Trigonal SrCuMnF6 from first principles

The starting structure is that of LiSrTiF6 (P-31c), with Ti replaced by Mn, and Li replaced by Cu.

VASP relaxed the atoms and the lattice in PBE+U, with PBE PAW potentials (F, Mn_pv, Cu, Sr_sv), a 520 eV cutoff, Gaussian smearing of 0.05 eV, U = 3.9 eV on Mn d and 5×5×2 k-points along the computed cell's own vectors. r2SCAN was run once at that geometry, with no U, from the same starting spins. The spins are collinear and spin–orbit coupling is left out, so no moment has an orbital part. An atom's moment is the part within a sphere round it, so the atoms' moments needn't add up to the cell's. In a test, such moments on V to Ni lay typically 0.2 to 0.4 μB from measured ordered moments. In a test, a search of spin orders like the one below ended with antiparallel spins for three in four known antiferromagnets, and with parallel ones for seven in eight ferromagnets.

Computing times, on virtual CPUs of a shared Intel Xeon server
Method | k-points | Work | Runs | Total CPU time
PBE+U (VASP) | 5×5×2 | 1 cell of 18 atoms, relaxed | 10 | 4.6 h
r2SCAN (VASP) | 5×5×2 | 1 cell of 18 atoms, fixed geometry | 1 | 59 min
A total includes any relaxation, mostly from another method's geometry, and further runs for band edges, spin states, other properties or references, whose cells and meshes can differ.

A machine-learned potential finds that the relaxed structure, once disturbed, distorts and gains about 12 meV per atom or more. In a metal, r2SCAN tends to overstate moments. The PBE+U formation energy is against the pure elements, each relaxed by the same method but with no U on Mn. It includes the fitted corrections of Wang et al. (2021) that the Materials Project uses: −0.462 eV for each F and −1.668 eV for each Mn. In a test on known compounds, such values lay typically 0.05 eV per atom from measured enthalpies, and over 0.18 in one case of ten. It doesn't show whether the crystal is stable against other compounds.

Property | Method and value
Net spin moment of the 18-atom cell | PBE+U gives 8.00 μB, r2SCAN gives 8.00 μB
Formation energy | PBE+U gives −2.981 eV/atom
Volume | PBE+U gives 15.23 Å³ per atom

In PBE+U the state given has antiparallel spins that don't cancel, and no gap or one of under 0.1 eV. Its spins started with sizes of 5 μB on Mn and 1 μB on Cu. The crystal was first relaxed from a start with parallel spins, and two other patterns of signs were then tried at that geometry. The lower lay 19 meV per atom of Cu or Mn below the first state, so it was relaxed in its turn and is the one given. The first had parallel spins, with a net moment of 12.00 μB for this cell. An order that wasn't tried may lie lower. The relaxation kept the symmetry of the atoms and their starting spins. Any distortions of under 0.02 Å were then averaged out.

The crystal is trigonal (P-31c). Its 18-atom cell in extended XYZ format, in Å:
18
Lattice="5.5086 0 0 -2.7543 4.7706 0 0 0 10.4351" pbc="T T T"
F 0.77 4.731 6.695
F 1.984 0.04 3.74
F -1.727 3.072 6.695
F 1.727 3.072 8.958
F 4.482 1.698 3.74
F 1.027 1.698 1.477
F 0.957 1.738 6.695
F -0.957 1.738 8.958
F 1.797 3.032 3.74
F 3.712 3.032 1.477
F -0.77 4.731 8.958
F 3.524 0.04 1.477
Mn 2.754 1.59 7.826
Mn 0 3.18 2.609
Cu 0 3.18 7.826
Cu 2.754 1.59 2.609
Sr 0 0 5.218
Sr 0 0 0

Spin moments in μB, in the same order of atoms:
PBE+U: −0.02 −0.02 −0.02 −0.02 −0.02 −0.02 −0.02 −0.02 −0.02 −0.02 −0.02 −0.02 4.64 4.64 −0.71 −0.71 0.00 0.00
r2SCAN: 0.00 0.00 0.00 0.00 0.00 0.00 0.00 0.00 0.00 0.00 0.00 0.00 4.52 4.52 −0.70 −0.70 0.00 0.00